Relaxed structures: Ni2PtF8

Films of Ni2PtF8 with (001) faces were cut to different thicknesses. Each has the bulk's composition, and bare surfaces. Indices refer to the conventional cell of the ordered crystal (C2/m). The in-plane lattice was held at the bulk's, and all atoms relaxed.

Ni2PtF8 (C2/m), spin-polarized, not the ground state, relaxed in PBEsol:
{"group": "C2/m", "cell": {"a": 9.253, "b": 6.652, "c": 4.161, "beta": 92.66}, "sites": [["F", "4i", 0.0949, 0.5, 0.2625], ["F", "4i", 0.1773, 0, 0.2745], ["F", "8j", 0.1064, 0.2046, 0.7671], ["Ni", "4i", 0.1161, 0.5, 0.7776], ["Pt", "2a", 0, 0, 0]]}

Ni2PtF8 (C2/m), spin-polarized, not the ground state, relaxed in r2SCAN:
{"group": "C2/m", "cell": {"a": 9.261, "b": 6.712, "c": 4.14, "beta": 92.25}, "sites": [["F", "4i", 0.0964, 0.5, 0.2623], ["F", "4i", 0.1749, 0, 0.2758], ["F", "8j", 0.1052, 0.2043, 0.7683], ["Ni", "4i", 0.1164, 0.5, 0.7707], ["Pt", "2a", 0, 0, 0]]}

Ni2PtF8 (C2/m), spin-polarized, not the ground state, relaxed in r2SCAN+rVV10:
{"group": "C2/m", "cell": {"a": 9.208, "b": 6.679, "c": 4.116, "beta": 92.21}, "sites": [["F", "4i", 0.0974, 0.5, 0.2623], ["F", "4i", 0.1745, 0, 0.2798], ["F", "8j", 0.1069, 0.2042, 0.7681], ["Ni", "4i", 0.1168, 0.5, 0.7699], ["Pt", "2a", 0, 0, 0]]}

The (001) surface of Ni2PtF8 (C2/m), 4.2 Å film, spin-polarized, not the ground state, relaxed in HSE06:
11
Lattice="5.7546 0.037 0 -1.7986 5.4664 0 0 0 15.2825" pbc="T T F"
F 4.337 1.056 6.464
F 1.411 0.641 6.619
F 1.175 3.329 6.608
F 3.798 3.962 6.619
Ni 2.725 2.215 6.79
Pt 5.597 0.151 7.641
Ni 0.915 3.516 8.492
F -0.158 1.769 8.664
F 2.465 2.401 8.675
F 2.229 5.089 8.664
F -0.697 4.674 8.819

The (001) surface of Ni2PtF8 (C2/m), 4.2 Å film, spin-polarized, not the ground state, relaxed in PBEsol:
11
Lattice="5.698 0 0 -1.8157 5.401 0 0 0 15.2825" pbc="T T F"
F 4.253 1.039 6.459
F 1.446 0.62 6.607
F 1.146 3.272 6.609
F 3.755 3.833 6.607
Ni 2.687 2.165 6.802
Pt 5.541 0.113 7.641
Ni 0.881 3.462 8.481
F -0.187 1.794 8.676
F 2.422 2.355 8.674
F 2.122 5.007 8.676
F -0.685 4.588 8.823

The (001) surface of Ni2PtF8 (C2/m), 4.2 Å film, spin-polarized, not the ground state, relaxed in r2SCAN:
11
Lattice="5.7189 0.0221 0 -1.8014 5.4279 0 0 0 15.2825" pbc="T T F"
F 4.294 1.046 6.445
F 1.449 0.618 6.627
F 1.161 3.298 6.604
F 3.793 3.88 6.627
Ni 2.709 2.186 6.799
Pt 5.562 0.135 7.641
Ni 0.894 3.491 8.483
F -0.19 1.797 8.655
F 2.442 2.378 8.679
F 2.154 5.058 8.655
F -0.691 4.63 8.838

The (001) surface of Ni2PtF8 (C2/m), 4.2 Å film, spin-polarized, not the ground state, relaxed in r2SCAN+rVV10:
11
Lattice="5.6875 0.024 0 -1.7896 5.3987 0 0 0 15.2825" pbc="T T F"
F 4.276 1.038 6.43
F 1.454 0.604 6.631
F 1.15 3.286 6.606
F 3.789 3.852 6.631
Ni 2.698 2.173 6.797
Pt 5.531 0.136 7.641
Ni 0.887 3.474 8.486
F -0.204 1.796 8.651
F 2.435 2.362 8.676
F 2.131 5.044 8.651
F -0.691 4.609 8.853

The (001) surface of Ni2PtF8 (C2/m), 8.3 Å film, spin-polarized, not the ground state, relaxed in HSE06:
22
Lattice="5.7546 0.037 0 -1.7986 5.4664 0 0 0 19.4385" pbc="T T F"
F 4.269 1.105 6.33
F 1.382 0.696 6.483
F 3.736 3.971 6.483
F 1.149 3.348 6.713
Ni 2.687 2.242 6.775
Pt 5.554 0.181 7.479
F -0.195 1.783 8.509
F 2.204 5.12 8.509
Ni 0.874 3.545 8.606
F -0.754 4.715 8.644
F 2.516 2.365 8.773
F 0.966 3.48 10.665
F 4.236 1.129 10.795
Ni 2.607 2.299 10.832
F 1.278 0.724 10.929
F 3.677 4.062 10.929
Pt 5.481 0.233 11.96
F 2.333 2.496 12.725
Ni 0.795 3.602 12.663
F -0.255 1.873 12.955
F 2.1 5.148 12.955
F -0.787 4.739 13.108

The (001) surface of Ni2PtF8 (C2/m), 8.3 Å film, spin-polarized, not the ground state, relaxed in PBEsol:
22
Lattice="5.698 0 0 -1.8157 5.401 0 0 0 19.4385" pbc="T T F"
F 4.213 1.068 6.346
F 1.432 0.655 6.508
F 3.718 3.835 6.508
F 1.135 3.28 6.71
Ni 2.67 2.176 6.81
Pt 5.512 0.133 7.509
F -0.227 1.802 8.545
F 2.102 5.042 8.545
Ni 0.853 3.483 8.582
F -0.732 4.622 8.685
F 2.465 2.324 8.78
F 0.945 3.416 10.658
F 4.143 1.118 10.754
F 1.309 0.698 10.893
Ni 2.558 2.257 10.856
F 3.638 3.938 10.893
Pt 5.412 0.206 11.929
Ni 0.74 3.564 12.629
F 2.275 2.46 12.729
F -0.307 1.905 12.931
F 1.979 5.085 12.931
F -0.802 4.672 13.092

The (001) surface of Ni2PtF8 (C2/m), 8.3 Å film, spin-polarized, not the ground state, relaxed in r2SCAN:
22
Lattice="5.7189 0.0221 0 -1.8014 5.4279 0 0 0 19.4385" pbc="T T F"
F 4.242 1.084 6.343
F 1.427 0.663 6.523
F 3.743 3.886 6.523
F 1.143 3.311 6.716
Ni 2.682 2.205 6.803
Pt 5.53 0.158 7.514
F -0.215 1.801 8.54
F 2.142 5.08 8.54
Ni 0.866 3.511 8.604
F -0.737 4.663 8.696
F 2.5 2.336 8.782
F 4.183 1.126 10.743
F 0.945 3.454 10.656
Ni 2.58 2.279 10.835
F 1.304 0.709 10.898
F 3.661 3.988 10.898
Pt 5.436 0.225 11.924
Ni 0.763 3.585 12.636
F 2.303 2.478 12.723
F -0.298 1.903 12.915
F 2.019 5.126 12.915
F -0.796 4.705 13.096

The (001) surface of Ni2PtF8 (C2/m), 8.3 Å film, spin-polarized, not the ground state, relaxed in r2SCAN+rVV10:
22
Lattice="5.6875 0.024 0 -1.7896 5.3987 0 0 0 19.4385" pbc="T T F"
F 4.214 1.083 6.342
F 1.421 0.655 6.541
F 3.73 3.867 6.541
F 1.122 3.306 6.723
Ni 2.661 2.2 6.807
Pt 5.49 0.166 7.529
F -0.236 1.808 8.55
Ni 0.853 3.499 8.613
F 2.109 5.07 8.55
F -0.744 4.647 8.72
F 2.486 2.325 8.781
F 4.172 1.113 10.718
F 0.942 3.435 10.657
Ni 2.576 2.261 10.826
F 1.32 0.69 10.888
F 3.664 3.952 10.888
Pt 5.416 0.219 11.91
Ni 0.768 3.56 12.632
F 2.307 2.454 12.715
F -0.301 1.893 12.898
F 2.008 5.105 12.898
F -0.785 4.677 13.096

The (001) surface of Ni2PtF8 (C2/m), 12.5 Å film, spin-polarized, not the ground state, relaxed in HSE06:
33
Lattice="5.7546 0.037 0 -1.7986 5.4664 0 0 0 23.5945" pbc="T T F"
F 4.244 1.123 6.311
F 1.36 0.716 6.459
F 3.711 3.986 6.459
F 1.123 3.366 6.713
Ni 2.661 2.26 6.768
Pt 5.532 0.197 7.452
F -0.215 1.8 8.481
F 2.181 5.134 8.481
Ni 0.852 3.561 8.61
F -0.773 4.729 8.616
F 2.48 2.391 8.771
F 4.172 1.174 10.662
F 0.961 3.483 10.714
F 1.273 0.768 10.829
Ni 2.573 2.324 10.841
F 3.634 4.052 10.829
Pt 5.439 0.264 11.797
F -0.31 1.906 12.765
Ni 0.751 3.634 12.753
F 2.051 5.19 12.765
F 2.363 2.475 12.881
F -0.849 4.783 12.932
F 0.844 3.567 14.824
F 4.097 1.228 14.979
Ni 2.471 2.397 14.984
F 1.142 0.824 15.114
F 3.539 4.158 15.114
Pt 5.345 0.331 16.143
Ni 0.662 3.697 16.826
F 2.2 2.592 16.882
F -0.387 1.972 17.135
F 1.964 5.242 17.135
F -0.92 4.835 17.284

The (001) surface of Ni2PtF8 (C2/m), 12.5 Å film, spin-polarized, not the ground state, relaxed in PBEsol:
33
Lattice="5.698 0 0 -1.8157 5.401 0 0 0 23.5945" pbc="T T F"
F 4.197 1.079 6.343
F 1.419 0.667 6.5
F 3.702 3.843 6.5
F 1.12 3.291 6.715
Ni 2.654 2.188 6.812
Pt 5.501 0.142 7.499
F -0.237 1.812 8.533
F 2.09 5.048 8.533
Ni 0.844 3.489 8.593
F -0.74 4.628 8.672
F 2.444 2.339 8.786
F 4.098 1.15 10.653
F 0.942 3.419 10.714
F 1.309 0.73 10.817
F 3.608 3.928 10.817
Ni 2.534 2.274 10.879
Pt 5.384 0.226 11.797
Ni 0.719 3.579 12.715
F -0.354 1.925 12.777
F 1.945 5.123 12.777
F 2.311 2.434 12.88
F -0.844 4.703 12.942
F 0.809 3.514 14.809
F 3.994 1.225 14.922
Ni 2.409 2.364 15.002
F 1.164 0.805 15.062
F 3.491 4.041 15.062
Pt 5.266 0.31 16.095
Ni 0.599 3.665 16.782
F 2.134 2.562 16.879
F -0.449 2.01 17.094
F 1.834 5.186 17.094
F -0.944 4.774 17.251

The (001) surface of Ni2PtF8 (C2/m), 12.5 Å film, spin-polarized, not the ground state, relaxed in r2SCAN:
33
Lattice="5.7189 0.0221 0 -1.8014 5.4279 0 0 0 23.5945" pbc="T T F"
F 4.223 1.098 6.345
F 1.411 0.678 6.521
F 3.724 3.897 6.521
F 1.124 3.325 6.736
Ni 2.663 2.219 6.814
Pt 5.514 0.169 7.51
F -0.229 1.813 8.534
F 2.127 5.089 8.534
Ni 0.852 3.521 8.628
F -0.75 4.672 8.689
F 2.474 2.355 8.799
F 4.131 1.164 10.648
F 0.943 3.455 10.719
F 1.302 0.745 10.827
F 3.626 3.978 10.827
Ni 2.554 2.297 10.861
Pt 5.404 0.248 11.797
Ni 0.735 3.605 12.734
F -0.338 1.924 12.767
F 1.986 5.157 12.767
F 2.345 2.448 12.876
F -0.842 4.739 12.947
F 0.814 3.548 14.796
F 4.039 1.23 14.905
Ni 2.437 2.381 14.966
F 1.162 0.813 15.06
F 3.517 4.09 15.06
Pt 5.294 0.327 16.085
Ni 0.625 3.684 16.78
F 2.165 2.577 16.859
F -0.436 2.005 17.074
F 1.878 5.224 17.074
F -0.934 4.805 17.25

The (001) surface of Ni2PtF8 (C2/m), 12.5 Å film, spin-polarized, not the ground state, relaxed in r2SCAN+rVV10:
33
Lattice="5.6875 0.024 0 -1.7896 5.3987 0 0 0 23.5945" pbc="T T F"
F 4.183 1.106 6.355
F 1.393 0.679 6.548
F 3.698 3.886 6.548
Ni 2.629 2.222 6.829
F 1.09 3.329 6.754
Pt 5.462 0.186 7.535
F -0.261 1.829 8.554
Ni 0.827 3.518 8.648
F 2.081 5.087 8.554
F -0.769 4.665 8.724
F 2.449 2.352 8.809
F 4.109 1.158 10.641
F 0.929 3.445 10.725
F 1.307 0.734 10.83
F 3.619 3.95 10.83
Ni 2.539 2.287 10.859
Pt 5.375 0.249 11.797
Ni 0.733 3.585 12.735
F -0.347 1.922 12.764
F 1.966 5.139 12.764
F 2.344 2.428 12.869
F -0.837 4.714 12.954
F 0.823 3.52 14.786
F 4.041 1.208 14.871
Ni 2.445 2.354 14.946
F 1.191 0.785 15.04
F 3.533 4.043 15.04
Pt 5.287 0.312 16.06
F 2.182 2.544 16.84
Ni 0.643 3.65 16.765
F -0.426 1.986 17.046
F 1.88 5.193 17.046
F -0.91 4.767 17.239
